Computed properties of SnPb2Se2Te (Immm)

SnPb2Se2Te was modelled from SnGe2Se2Te (Immm; itself made from GeSe by substitution) by replacing Ge by Pb.

We optimised the atoms and lattice with plane-wave PBEsol in GPAW, keeping the symmetry. For comparison we relaxed it with the machine-learned potential MACE-MPA-0 and PBE (VASP).

Computing times, on virtual CPUs of a shared server
Method | k-points | One run
PBEsol (GPAW) | 9×9×9 | 3.6 min on 8 CPUs
PBE (VASP) | 9×9×9 | not given
TPSS (VASP) | 9×9×9 | not given
MACE-MPA-0 | n/a | under 1 s on 1 CPU
One run is the wall time to compute the 6-atom cell from scratch, at fixed geometry with those k-points, plus any analysis of its bands, orbitals and charges, which differs between methods.

The crystal is orthorhombic (Immm). Its primitive cell in fractional coordinates:
a, b, c = 4.347, 6.158, 7.535 Å; α, β, γ = 114.12°, 106.77°, 90°
Pb 0.3219 0.3219 0.6439
Pb 0.6781 0.6781 0.3561
Se 0.3422 0.8422 0.6843
Se 0.6578 0.1578 0.3157
Sn 0 0 0
Te 0 0.5 0

Sn has 4 Se at 2.99 and 2 Te at 3.08 Å.

Method | Formation energy (eV/atom) | Volume per atom (Å³) | Bulk modulus (GPa)
PBEsol | −0.433 | 29.11 | n/a
MACE-MPA-0 | −0.473 | 31.09 | 41
PBE | −0.467 | 30.85 | n/a

It has no band gap in PBEsol.

At 0 K, MACE-MPA-0 finds it unstable, with imaginary vibration at the zone centre (down to 36i cm⁻¹).